Relaxed structures: NbW3S7Se

A uniaxial stress strained NbW3S7Se along [010]. Positive strain is tensile. Indices refer to the conventional cell of the ordered crystal (Pm). The atoms and the rest of the lattice relaxed, so that the only stress is the imposed one.

NbW3S7Se (Pm), -1.5% uniaxial strain along [010], relaxed in PBE+D3(BJ) (VASP):
{"group": "Pm", "cell": {"a": 5.576, "b": 3.158, "c": 12.081, "beta": 90.04}, "sites": [["Nb", "1b", 0.8291, 0.5, 0.2486], ["S", "1a", 0.3354, 0, 0.8812], ["S", "1a", 0.6606, 0, 0.1165], ["S", "1a", 0.6617, 0, 0.381], ["S", "1b", 0.1694, 0.5, 0.3776], ["S", "1b", 0.1696, 0.5, 0.1196], ["S", "1b", 0.8343, 0.5, 0.8836], ["S", "1b", 0.8345, 0.5, 0.6246], ["Se", "1a", 0.3345, 0, 0.6108], ["W", "1a", 0.3374, 0, 0.2487], ["W", "1a", 0.6695, 0, 0.7539], ["W", "1b", 0.164, 0.5, 0.754]]}

NbW3S7Se (Pm), -0.75% uniaxial strain along [010], relaxed in PBE+D3(BJ) (VASP):
{"group": "Pm", "cell": {"a": 5.567, "b": 3.182, "c": 12.071, "beta": 90.04}, "sites": [["Nb", "1b", 0.8292, 0.5, 0.2486], ["S", "1a", 0.3346, 0, 0.881], ["S", "1a", 0.6614, 0, 0.1167], ["S", "1a", 0.6625, 0, 0.3808], ["S", "1b", 0.1703, 0.5, 0.3774], ["S", "1b", 0.1705, 0.5, 0.1197], ["S", "1b", 0.8335, 0.5, 0.8834], ["S", "1b", 0.8337, 0.5, 0.6248], ["Se", "1a", 0.3337, 0, 0.611], ["W", "1a", 0.3376, 0, 0.2487], ["W", "1a", 0.6693, 0, 0.7538], ["W", "1b", 0.1638, 0.5, 0.754]]}

NbW3S7Se (Pm), +0.75% uniaxial strain along [010], relaxed in PBE+D3(BJ) (VASP):
{"group": "Pm", "cell": {"a": 5.548, "b": 3.23, "c": 12.052, "beta": 90.05}, "sites": [["Nb", "1b", 0.8292, 0.5, 0.2486], ["S", "1a", 0.3332, 0, 0.8806], ["S", "1a", 0.6628, 0, 0.1172], ["S", "1a", 0.6639, 0, 0.3804], ["S", "1b", 0.1719, 0.5, 0.3771], ["S", "1b", 0.172, 0.5, 0.1201], ["S", "1b", 0.8321, 0.5, 0.883], ["S", "1b", 0.8322, 0.5, 0.6252], ["Se", "1a", 0.3323, 0, 0.6112], ["W", "1a", 0.3378, 0, 0.2487], ["W", "1a", 0.669, 0, 0.7538], ["W", "1b", 0.1635, 0.5, 0.754]]}

NbW3S7Se (Pm), +1.5% uniaxial strain along [010], relaxed in PBE+D3(BJ) (VASP):
{"group": "Pm", "cell": {"a": 5.539, "b": 3.255, "c": 12.043, "beta": 90.06}, "sites": [["Nb", "1b", 0.8292, 0.5, 0.2487], ["S", "1a", 0.3325, 0, 0.8804], ["S", "1a", 0.6635, 0, 0.1174], ["S", "1a", 0.6647, 0, 0.3802], ["S", "1b", 0.1728, 0.5, 0.3769], ["S", "1b", 0.1728, 0.5, 0.1203], ["S", "1b", 0.8313, 0.5, 0.8829], ["S", "1b", 0.8315, 0.5, 0.6254], ["Se", "1a", 0.3315, 0, 0.6114], ["W", "1a", 0.3379, 0, 0.2487], ["W", "1a", 0.6689, 0, 0.7538], ["W", "1b", 0.1634, 0.5, 0.7539]]}

NbW3S7Se (Pm), +1.5% uniaxial strain along [010], other dimensions held, relaxed in PBE+D3(BJ) (VASP):
{"group": "Pm", "cell": {"a": 5.558, "b": 3.255, "c": 12.061, "beta": 90.05}, "sites": [["Nb", "1b", 0.8291, 0.5, 0.2487], ["S", "1a", 0.3328, 0, 0.88], ["S", "1a", 0.6631, 0, 0.1178], ["S", "1a", 0.6642, 0, 0.3798], ["S", "1b", 0.1725, 0.5, 0.3766], ["S", "1b", 0.1726, 0.5, 0.1207], ["S", "1b", 0.8317, 0.5, 0.8825], ["S", "1b", 0.8319, 0.5, 0.6257], ["Se", "1a", 0.3319, 0, 0.6117], ["W", "1a", 0.3377, 0, 0.2487], ["W", "1a", 0.6691, 0, 0.7538], ["W", "1b", 0.1634, 0.5, 0.7539]]}
